Relaxed structures: Ga7AlP8

One point defect at a time was put into Ga7AlP8: P vacancy (site 1 of 8); P vacancy (site 4 of 8); Li interstitial. The perfect cell has 32 atoms. Its lattice was held, and the atoms relaxed.

Ga7AlP8 (Cm), relaxed in r2SCAN:
{"group": "Cm", "cell": {"a": 12.975, "b": 3.845, "c": 13.316, "beta": 99.86}, "sites": [["Al", "2a", 0.1502, 0.5, 0.1085], ["Ga", "2a", 0.154, 0, 0.8579], ["Ga", "2a", 0.1542, 0.5, 0.6089], ["Ga", "2a", 0.1549, 0, 0.3599], ["Ga", "2a", 0.3459, 0.5, 0.1415], ["Ga", "2a", 0.3463, 0, 0.891], ["Ga", "2a", 0.3468, 0.5, 0.641], ["Ga", "2a", 0.3473, 0, 0.3911], ["P", "2a", 0.0855, 0, 0.0129], ["P", "2a", 0.0865, 0.5, 0.764], ["P", "2a", 0.0868, 0.5, 0.2658], ["P", "2a", 0.087, 0, 0.5147], ["P", "2a", 0.4127, 0.5, 0.9856], ["P", "2a", 0.4137, 0, 0.7356], ["P", "2a", 0.4142, 0.5, 0.4858], ["P", "2a", 0.4143, 0, 0.2358]]}

Ga7AlP8 (Cm), relaxed in PBEsol:
{"group": "Cm", "cell": {"a": 12.946, "b": 3.834, "c": 13.274, "beta": 99.85}, "sites": [["Al", "2a", 0.1506, 0.5, 0.1086], ["Ga", "2a", 0.154, 0, 0.8578], ["Ga", "2a", 0.1542, 0.5, 0.6089], ["Ga", "2a", 0.155, 0, 0.36], ["Ga", "2a", 0.3461, 0, 0.891], ["Ga", "2a", 0.3463, 0.5, 0.1416], ["Ga", "2a", 0.3467, 0.5, 0.641], ["Ga", "2a", 0.3473, 0, 0.3911], ["P", "2a", 0.0855, 0, 0.0127], ["P", "2a", 0.0866, 0.5, 0.7639], ["P", "2a", 0.087, 0.5, 0.266], ["P", "2a", 0.0872, 0, 0.5148], ["P", "2a", 0.4124, 0.5, 0.9855], ["P", "2a", 0.4135, 0, 0.7356], ["P", "2a", 0.4141, 0.5, 0.4857], ["P", "2a", 0.4142, 0, 0.2358]]}

Ga7AlP8 (Cm), relaxed in r2SCAN+D3(BJ):
{"group": "Cm", "cell": {"a": 12.918, "b": 3.826, "c": 13.249, "beta": 99.85}, "sites": [["Al", "2a", 0.1504, 0.5, 0.1085], ["Ga", "2a", 0.1541, 0, 0.8579], ["Ga", "2a", 0.1543, 0.5, 0.6089], ["Ga", "2a", 0.155, 0, 0.36], ["Ga", "2a", 0.3458, 0.5, 0.1415], ["Ga", "2a", 0.3461, 0, 0.8909], ["Ga", "2a", 0.3466, 0.5, 0.641], ["Ga", "2a", 0.3472, 0, 0.3911], ["P", "2a", 0.0855, 0, 0.0129], ["P", "2a", 0.0865, 0.5, 0.764], ["P", "2a", 0.0869, 0.5, 0.2659], ["P", "2a", 0.0871, 0, 0.5148], ["P", "2a", 0.4126, 0.5, 0.9856], ["P", "2a", 0.4136, 0, 0.7356], ["P", "2a", 0.4141, 0.5, 0.4857], ["P", "2a", 0.4142, 0, 0.2358]]}

A neutral P vacancy (site 1 of 8) in Ga7AlP8 (Cm), 32-atom cell, relaxed in r2SCAN:
31
Lattice="-6.4873 1.9226 -0.0048 0 7.6904 0 2.2893 -3.8452 -13.1178" pbc="T T T"
P -3.467 -1.776 -13.097
P -3.088 1.97 -12.923
Ga -2.467 -0.035 -11.759
Ga -2.61 4.042 -11.832
Ga -0.096 3.963 -11.49
Ga -0.041 0.021 -11.252
P 0.633 -1.918 -10.052
P 0.587 2.028 -10.134
P -3.681 0.016 -9.688
P -3.725 3.903 -9.714
Ga -3.041 1.962 -8.469
Ga -3.037 5.786 -8.43
Ga -0.608 1.973 -8.03
Ga -0.606 5.749 -7.98
P 0.068 0.023 -6.78
P 0.066 3.836 -6.691
P -4.242 1.936 -6.402
P -4.235 5.766 -6.367
Ga -3.574 0.01 -5.143
Ga -3.58 3.835 -5.121
Ga -1.143 0.008 -4.706
Ga -1.162 3.776 -4.601
P -0.458 5.776 -3.439
P -0.477 1.831 -3.313
P -4.758 3.795 -3.058
P -4.771 7.708 -3.081
Ga -4.183 5.771 -1.857
Ga -4.087 1.887 -1.704
Al -1.724 5.659 -1.431
Al -1.531 1.537 -1.099
P -1.053 3.753 -0.151

A neutral P vacancy (site 1 of 8) in Ga7AlP8 (Cm), 32-atom cell, relaxed in PBEsol:
31
Lattice="-6.4729 1.9168 -0.0056 0 7.667 0 2.2824 -3.8335 -13.0763" pbc="T T T"
P -3.087 1.94 -12.888
Ga -2.6 4.012 -11.808
Ga -2.481 -0.079 -11.745
Ga -0.07 3.922 -11.515
Ga -0.045 -0.008 -11.232
P 0.57 2.006 -10.113
P 0.623 -1.944 -10.038
P -3.679 -0.004 -9.671
P -3.726 3.877 -9.696
Ga -3.034 1.945 -8.458
Ga -3.036 5.754 -8.408
Ga -0.607 1.967 -8.002
Ga -0.607 5.718 -7.961
P 0.068 0.017 -6.766
P 0.062 3.824 -6.655
P -4.228 1.928 -6.391
P -4.222 5.746 -6.343
Ga -3.556 0.014 -5.127
Ga -3.565 3.82 -5.102
Ga -1.127 0.016 -4.686
Ga -1.156 3.786 -4.557
P -0.464 5.782 -3.393
P -0.46 1.841 -3.295
P -4.758 7.692 -3.072
P -4.725 3.791 -3.03
Ga -4.133 5.771 -1.839
Ga -4.096 1.876 -1.681
Al -1.659 5.824 -1.309
Al -1.539 1.55 -1.104
P -1.058 3.773 -0.17
P -5.858 2.015 -0.012

A neutral P vacancy (site 1 of 8) in Ga7AlP8 (Cm), 32-atom cell, relaxed in r2SCAN+D3(BJ):
31
Lattice="-6.4592 1.913 -0.0055 0 7.6519 0 2.2779 -3.8259 -13.0521" pbc="T T T"
P -3.476 -1.777 -13.043
P -3.079 1.955 -12.859
Ga -2.598 4.018 -11.777
Ga -2.463 -0.045 -11.706
Ga -0.09 3.931 -11.462
Ga -0.046 0.01 -11.2
P 0.576 2.014 -10.09
P 0.624 -1.923 -10.011
P -3.713 3.881 -9.67
P -3.668 0.01 -9.643
Ga -3.029 1.951 -8.433
Ga -3.025 5.754 -8.388
Ga -0.609 1.965 -7.992
Ga -0.606 5.713 -7.943
P 0.065 0.022 -6.752
P 0.062 3.816 -6.65
P -4.223 1.927 -6.374
P -4.216 5.737 -6.334
Ga -3.556 0.013 -5.118
Ga -3.56 3.815 -5.095
Ga -1.136 0.01 -4.684
Ga -1.157 3.762 -4.565
P -0.462 5.757 -3.407
P -0.47 1.824 -3.291
P -4.75 7.673 -3.066
P -4.727 3.779 -3.038
Ga -4.153 5.749 -1.842
Ga -4.064 1.876 -1.693
Al -1.703 5.693 -1.38
Al -1.521 1.52 -1.089
P -1.055 3.741 -0.157

A neutral P vacancy (site 4 of 8) in Ga7AlP8 (Cm), 32-atom cell, relaxed in r2SCAN:
31
Lattice="-6.4873 1.9226 -0.0048 0 7.6904 0 2.2893 -3.8452 -13.1178" pbc="T T T"
P -3.12 -1.922 -12.966
P -3.129 1.894 -12.899
Ga -2.472 3.851 -11.689
Ga -2.485 -0.053 -11.636
Ga -0.049 3.831 -11.253
Ga -0.057 -0.031 -11.224
P 0.604 -1.959 -9.984
P 0.592 1.904 -10.013
P -3.714 -0.106 -9.551
P -3.728 3.819 -9.629
Ga -3.04 1.881 -8.427
Ga -3.059 5.641 -8.205
Ga -0.609 1.999 -7.941
Ga -0.545 5.615 -7.873
P 0.014 -0.016 -6.785
P 0.408 3.779 -6.714
P -4.31 1.977 -6.414
Ga -3.602 4.065 -5.367
Ga -3.561 0.217 -5.032
Ga -1.107 3.86 -4.897
Ga -1.134 0.006 -4.727
P -0.528 1.963 -3.526
P -0.564 5.75 -3.509
P -4.822 3.911 -3.227
P -4.89 7.689 -3.099
Ga -4.167 1.979 -1.927
Ga -4.192 5.757 -1.853
Al -1.707 1.932 -1.451
Al -1.726 5.758 -1.423
P -1.107 3.834 -0.156
P -1.104 7.692 -0.188

A neutral P vacancy (site 4 of 8) in Ga7AlP8 (Cm), 32-atom cell, relaxed in PBEsol:
31
Lattice="-6.4729 1.9168 -0.0056 0 7.667 0 2.2824 -3.8335 -13.0763" pbc="T T T"
P -3.11 -1.915 -12.938
P -3.124 1.887 -12.844
Ga -2.484 -0.06 -11.588
Ga -2.465 3.848 -11.649
Ga -0.06 -0.032 -11.179
Ga -0.045 3.824 -11.217
P 0.592 1.903 -9.976
P 0.604 -1.954 -9.941
P -3.715 3.823 -9.588
P -3.699 -0.114 -9.5
Ga -3.032 1.884 -8.398
Ga -3.087 5.623 -8.103
Ga -0.6 2.01 -7.906
Ga -0.548 5.586 -7.836
P 0.016 -0.013 -6.771
P 0.493 3.769 -6.682
P -4.296 1.975 -6.387
Ga -3.608 4.096 -5.386
Ga -3.569 0.152 -5.057
Ga -1.105 3.852 -4.911
Ga -1.137 -0.001 -4.72
P -0.538 1.961 -3.534
P -0.57 5.723 -3.504
P -4.816 3.906 -3.239
P -4.882 7.655 -3.098
Ga -4.164 1.975 -1.947
Ga -4.198 5.735 -1.843
Al -1.709 1.929 -1.455
Al -1.733 5.736 -1.419
P -1.103 7.67 -0.191
P -1.108 3.82 -0.147

A neutral P vacancy (site 4 of 8) in Ga7AlP8 (Cm), 32-atom cell, relaxed in r2SCAN+D3(BJ):
31
Lattice="-6.4592 1.913 -0.0055 0 7.6519 0 2.2779 -3.8259 -13.0521" pbc="T T T"
P -3.103 -1.911 -12.91
P -3.116 1.881 -12.826
Ga -2.475 -0.06 -11.567
Ga -2.459 3.835 -11.63
Ga -0.058 -0.033 -11.163
Ga -0.048 3.813 -11.198
P 0.591 1.896 -9.962
P 0.603 -1.953 -9.929
P -3.708 3.804 -9.576
P -3.694 -0.121 -9.486
Ga -3.025 1.869 -8.387
Ga -3.065 5.599 -8.11
Ga -0.605 1.992 -7.901
Ga -0.549 5.584 -7.833
P 0.014 -0.016 -6.755
P 0.426 3.761 -6.676
P -4.288 1.972 -6.382
Ga -3.592 4.079 -5.375
Ga -3.551 0.204 -5.017
Ga -1.11 3.843 -4.88
Ga -1.134 0.004 -4.708
P -0.53 1.955 -3.516
P -0.566 5.719 -3.492
P -4.799 3.9 -3.231
P -4.871 7.647 -3.087
Ga -4.148 1.975 -1.933
Ga -4.177 5.726 -1.841
Al -1.701 1.924 -1.448
Al -1.723 5.728 -1.415
P -1.103 3.813 -0.152
P -1.099 7.655 -0.19

A neutral Li interstitial in Ga7AlP8 (Cm), 32-atom cell, relaxed in r2SCAN:
33
Lattice="-6.4873 1.9226 -0.0048 0 7.6904 0 2.2893 -3.8452 -13.1178" pbc="T T T"
P -3.138 1.85 -12.914
P -3.164 -2 -12.825
Ga -2.491 -0.047 -11.649
Ga -2.493 3.743 -11.64
Ga -0.086 -0.038 -11.237
Ga -0.093 3.8 -11.228
P 0.563 -1.962 -10.009
P 0.572 1.879 -10
P -3.75 -0.057 -9.634
P -3.741 3.758 -9.62
Ga -3.087 1.844 -8.376
Ga -3.076 5.704 -8.444
Ga -0.677 1.871 -7.983
Ga -0.678 5.745 -7.988
P -0.062 3.809 -6.758
P -0.009 -0.039 -6.736
P -4.364 5.693 -6.437
P -4.314 1.849 -6.329
Ga -3.671 3.878 -5.167
Ga -3.677 7.509 -5.166
Ga -1.238 -0.059 -4.719
Ga -1.247 3.83 -4.708
Li -3.112 1.845 -3.87
P -0.569 1.886 -3.474
P -0.565 5.734 -3.47
P -4.865 7.615 -3.059
P -4.839 3.75 -3.05
Ga -4.175 5.69 -1.821
Ga -4.222 1.825 -1.674
Al -1.732 1.885 -1.376
Al -1.742 5.728 -1.405
P -1.124 3.813 -0.148
P -1.138 7.647 -0.142

A neutral Li interstitial in Ga7AlP8 (Cm), 32-atom cell, relaxed in PBEsol:
33
Lattice="-6.4729 1.9168 -0.0056 0 7.667 0 2.2824 -3.8335 -13.0763" pbc="T T T"
P -3.131 1.84 -12.875
P -3.159 -1.998 -12.771
Ga -2.483 -0.047 -11.611
Ga -2.487 3.723 -11.601
Ga -0.085 -0.034 -11.203
Ga -0.093 3.792 -11.195
P 0.558 -1.953 -9.979
P 0.568 1.877 -9.97
P -3.741 -0.056 -9.603
P -3.732 3.741 -9.588
Ga -3.068 5.684 -8.423
Ga -3.082 1.835 -8.343
Ga -0.678 1.866 -7.961
Ga -0.678 5.734 -7.963
P -0.009 -0.034 -6.715
P -0.071 3.801 -6.74
P -4.359 5.672 -6.428
P -4.301 1.839 -6.302
Ga -3.665 3.868 -5.15
Ga -3.669 7.477 -5.149
Ga -1.238 -0.054 -4.707
Ga -1.246 3.819 -4.692
Li -3.106 1.834 -3.855
P -0.561 1.882 -3.47
P -0.562 5.721 -3.465
P -4.826 3.732 -3.037
P -4.85 7.59 -3.048
Ga -4.17 5.669 -1.818
Ga -4.219 1.811 -1.661
Al -1.73 1.886 -1.379
Al -1.742 5.716 -1.407
P -1.122 3.808 -0.148
P -1.136 7.629 -0.142

A neutral Li interstitial in Ga7AlP8 (Cm), 32-atom cell, relaxed in r2SCAN+D3(BJ):
33
Lattice="-6.4592 1.913 -0.0055 0 7.6519 0 2.2779 -3.8259 -13.0521" pbc="T T T"
P -3.126 1.84 -12.851
P -3.153 -1.991 -12.76
Ga -2.481 -0.047 -11.592
Ga -2.483 3.723 -11.583
Ga -0.089 -0.037 -11.181
Ga -0.096 3.781 -11.172
P 0.558 -1.952 -9.959
P 0.567 1.87 -9.95
P -3.734 -0.056 -9.586
P -3.725 3.738 -9.572
Ga -3.061 5.675 -8.404
Ga -3.073 1.834 -8.333
Ga -0.676 1.861 -7.943
Ga -0.677 5.718 -7.947
P -0.009 -0.038 -6.701
P -0.065 3.791 -6.724
P -4.346 5.663 -6.407
P -4.293 1.838 -6.297
Ga -3.654 3.858 -5.143
Ga -3.659 7.47 -5.141
Ga -1.234 -0.059 -4.696
Ga -1.242 3.811 -4.683
Li -3.093 1.835 -3.852
P -0.563 1.876 -3.456
P -0.563 5.706 -3.452
P -4.817 3.73 -3.036
P -4.843 7.576 -3.046
Ga -4.158 5.66 -1.813
Ga -4.205 1.815 -1.667
Al -1.727 1.877 -1.369
Al -1.738 5.7 -1.399
P -1.121 3.795 -0.147
P -1.136 7.61 -0.141
